AsP3Nb4O16 (P1)

This crystal was built from AsNbO4 (Pna21) by replacing 75% of the As by P in an ordered pattern.

Structure relaxed by PBEsol in the program VASP. Also run on that structure: the hybrid HSE06@PBE (GPAW).

Computing times, on virtual CPUs of a shared server
Method | k-points | One run
PBEsol (VASP) | 4×4×2 | not given
HSE06@PBE (GPAW) | 2×3×1 | 1.9 min on 6 CPUs
One run is the wall time to compute the 24-atom cell from scratch, at fixed geometry with those k-points, plus any analysis of its bands, orbitals and charges, which differs between methods.

The formation energy's elemental references include orthorhombic P.

The crystal is triclinic (P1). Its primitive cell in fractional coordinates:
a, b, c = 5.397, 4.917, 11.75 Å; α, β, γ = 89.83°, 90.14°, 90.16°
O 0.0825 0.2956 0.4443
O 0.147 0.777 0.5414
O 0.1392 0.1796 0.83
O 0.1578 0.8379 0.1599
O 0.3525 0.3216 0.6553
O 0.3477 0.6823 0.335
O 0.364 0.2699 0.037
O 0.4136 0.7888 0.9397
O 0.5836 0.1968 0.4363
O 0.6444 0.7148 0.5332
O 0.638 0.3162 0.8293
O 0.6533 0.6699 0.1543
O 0.8482 0.1675 0.6573
O 0.8808 0.8337 0.3333
O 0.8581 0.2164 0.036
O 0.9189 0.7008 0.942
P 0.0846 0.6256 0.2594
P 0.3982 0.1086 0.7559
P 0.8965 0.3851 0.7555
As 0.5801 0.9268 0.2564
Nb 0.1136 0.9828 0.0052
Nb 0.3892 0.4711 0.5025
Nb 0.6143 0.5231 0.0051
Nb 0.8939 0.0083 0.5072

At 0 K, the machine-learned potential SevenNet-0 finds no imaginary vibration at the zone centre. Its PBEsol energy of mixing from AsNbO4 and PNbO4 in the Pna21 structure is −3 meV/atom.

Property | Method and value
Band gap (eV) | PBEsol gives 2.21, HSE06@PBE gives 3.65
Formation energy (eV/atom) | PBEsol gives −2.191
Volume per atom (Å³) | PBEsol gives 12.99

In PBEsol the gap is direct; the valence edge is mainly O p and P p; the conduction edge is mainly Nb d. The machine-learned potential SevenNet-0 disagrees on the volume per atom, giving 13.90 Å³.